Relaxed structures: Ag6InSn

One point defect at a time was put into Ag6InSn: In-on-Ag antisite (site 1 of 4); Ag vacancy (site 4 of 4); Sn vacancy. The perfect cell has 32 atoms. Its lattice was held, and the atoms relaxed.

Ag6InSn (Pmm2), relaxed in r2SCAN+D3(BJ)-ATM:
{"group": "Pmm2", "cell": {"a": 3.013, "b": 9.48, "c": 5.282}, "sites": [["Ag", "1b", 0, 0.5, 0.9961], ["Ag", "1d", 0.5, 0.5, 0.4996], ["Ag", "2g", 0, 0.2593, 0.6654], ["Ag", "2h", 0.5, 0.2614, 0.1695], ["In", "1c", 0.5, 0, 0.5004], ["Sn", "1a", 0, 0, 0.0006]]}

A neutral In-on-Ag antisite (site 1 of 4) in Ag6InSn (Pmm2), 32-atom cell, relaxed in PBE:
{"group": "Amm2", "cell": {"a": 9.578, "b": 12.21, "c": 10.838}, "sites": [["Ag", "2b", 0.5, 0, 0.0035], ["Ag", "4c", 0.2581, 0, 0.6695], ["Ag", "4c", 0.2582, 0, 0.1661], ["Ag", "4e", 0.5, 0.1253, 0.7549], ["Ag", "4e", 0.5, 0.1267, 0.248], ["Ag", "4e", 0.5, 0.2481, 0.0022], ["Ag", "8f", 0.2582, 0.2494, 0.6667], ["Ag", "8f", 0.2597, 0.1243, 0.9161], ["Ag", "8f", 0.2599, 0.1266, 0.4127], ["In", "2b", 0.5, 0, 0.5017], ["In", "4d", 0, 0.1249, 0.7501], ["In", "4d", 0, 0.125, 0.2494], ["Sn", "2a", 0, 0, 0], ["Sn", "2a", 0, 0, 0.4999], ["Sn", "4d", 0, 0.2498, 0.9997]]}

A neutral In-on-Ag antisite (site 1 of 4) in Ag6InSn (Pmm2), 32-atom cell, relaxed in r2SCAN+D3(BJ)-ATM:
{"group": "Amm2", "cell": {"a": 9.48, "b": 12.054, "c": 10.563}, "sites": [["Ag", "2b", 0.5, 0, 0.0023], ["Ag", "4c", 0.2581, 0, 0.6696], ["Ag", "4c", 0.2586, 0, 0.1666], ["Ag", "4e", 0.5, 0.1251, 0.7532], ["Ag", "4e", 0.5, 0.1265, 0.2475], ["Ag", "4e", 0.5, 0.2481, 0.0011], ["Ag", "8f", 0.2585, 0.2496, 0.6675], ["Ag", "8f", 0.2602, 0.1263, 0.4137], ["Ag", "8f", 0.2604, 0.1244, 0.9165], ["In", "2b", 0.5, 0, 0.5011], ["In", "4d", 0, 0.1249, 0.7497], ["In", "4d", 0, 0.125, 0.2493], ["Sn", "2a", 0, 0, 0.4997], ["Sn", "2a", 0, 0, 0.9996], ["Sn", "4d", 0, 0.2497, 0.9994]]}

A neutral Ag vacancy (site 4 of 4) in Ag6InSn (Pmm2), 32-atom cell, relaxed in PBE:
31
Lattice="-6.1052 0 -5.4189 6.1052 0 -5.4189 0 -9.5784 0" pbc="T T T"
Sn 0 -9.576 -10.825
Ag -1.506 -4.745 -8.132
Ag 1.506 -4.745 -8.132
In -1.505 -0.119 -8.117
In 1.505 -0.119 -8.117
Ag -3.034 -7.092 -7.236
Ag 0 -7.085 -7.22
Ag 3.034 -7.092 -7.236
Ag -3.058 -2.483 -7.208
Ag 3.058 -2.483 -7.208
Ag -3.036 -4.791 -5.458
Ag 3.036 -4.791 -5.458
Ag 0 -4.736 -5.472
Sn -3.047 -9.552 -5.424
Sn 3.047 -9.552 -5.424
Sn 0 -0.1 -5.441
Ag -4.58 -7.076 -4.463
Ag -1.499 -7.089 -4.532
Ag 1.499 -7.089 -4.532
Ag 4.58 -7.076 -4.463
Ag -4.563 -2.503 -4.528
Ag -1.542 -2.49 -4.462
Ag 1.542 -2.49 -4.462
Ag 4.563 -2.503 -4.528
In -1.527 -9.533 -2.71
In 1.527 -9.533 -2.71
Ag -1.536 -4.795 -2.735
Ag 1.536 -4.795 -2.735
Ag 0 -7.061 -1.788
Ag 0 -2.476 -1.806
Ag 0 -4.783 -0.006

A neutral Ag vacancy (site 4 of 4) in Ag6InSn (Pmm2), 32-atom cell, relaxed in r2SCAN+D3(BJ)-ATM:
31
Lattice="-6.0269 0 -5.2816 6.0269 0 -5.2816 0 -9.48 0" pbc="T T T"
Sn 0 -0.005 -10.544
Ag -1.479 -4.691 -7.909
Ag 1.479 -4.691 -7.909
In -1.49 -0.114 -7.911
In 1.49 -0.114 -7.911
Ag -2.997 -7.014 -7.06
Ag 2.997 -7.014 -7.06
Ag 0 -7.016 -7.041
Ag -3.016 -2.459 -7.032
Ag 3.016 -2.459 -7.032
Sn -3.008 -9.45 -5.287
Sn 3.008 -9.45 -5.287
Ag -3.006 -4.742 -5.309
Ag 0 -4.687 -5.329
Ag 3.006 -4.742 -5.309
Sn 0 -0.123 -5.31
Ag -4.524 -6.996 -4.357
Ag -1.48 -7.01 -4.417
Ag 1.48 -7.01 -4.417
Ag 4.524 -6.996 -4.357
Ag -4.514 -2.481 -4.399
Ag -1.522 -2.474 -4.366
Ag 1.522 -2.474 -4.366
Ag 4.514 -2.481 -4.399
Ag -1.516 -4.743 -2.657
Ag 1.516 -4.743 -2.657
In -1.505 -9.436 -2.643
In 1.505 -9.436 -2.643
Ag 0 -6.991 -1.752
Ag 0 -2.452 -1.77
Ag 0 -4.732 -0.008

A neutral Sn vacancy in Ag6InSn (Pmm2), 32-atom cell, relaxed in PBE:
{"group": "Amm2", "cell": {"a": 9.578, "b": 12.21, "c": 10.838}, "sites": [["Ag", "2b", 0.5, 0, 0.0011], ["Ag", "2b", 0.5, 0, 0.5037], ["Ag", "4c", 0.2586, 0, 0.6709], ["Ag", "4c", 0.2589, 0, 0.1628], ["Ag", "4e", 0.5, 0.1253, 0.2534], ["Ag", "4e", 0.5, 0.1272, 0.7503], ["Ag", "4e", 0.5, 0.249, 0.5026], ["Ag", "8f", 0.2567, 0.2474, 0.1651], ["Ag", "8f", 0.2578, 0.1239, 0.416], ["Ag", "8f", 0.2588, 0.1244, 0.9154], ["In", "4d", 0, 0.1196, 0.2402], ["In", "4d", 0, 0.122, 0.759], ["Sn", "2a", 0, 0, 0.5021], ["Sn", "4d", 0, 0.2415, 0.998]]}

A neutral Sn vacancy in Ag6InSn (Pmm2), 32-atom cell, relaxed in r2SCAN+D3(BJ)-ATM:
{"group": "Amm2", "cell": {"a": 9.48, "b": 12.054, "c": 10.563}, "sites": [["Ag", "2b", 0.5, 0, 0.0008], ["Ag", "2b", 0.5, 0, 0.5032], ["Ag", "4c", 0.2588, 0, 0.6715], ["Ag", "4c", 0.2589, 0, 0.1635], ["Ag", "4e", 0.5, 0.1254, 0.2523], ["Ag", "4e", 0.5, 0.1272, 0.75], ["Ag", "4e", 0.5, 0.2491, 0.5018], ["Ag", "8f", 0.2569, 0.2474, 0.1656], ["Ag", "8f", 0.2586, 0.1238, 0.4164], ["Ag", "8f", 0.2589, 0.1243, 0.916], ["In", "4d", 0, 0.1191, 0.2387], ["In", "4d", 0, 0.1214, 0.7593], ["Sn", "2a", 0, 0, 0.5014], ["Sn", "4d", 0, 0.2421, 0.9977]]}
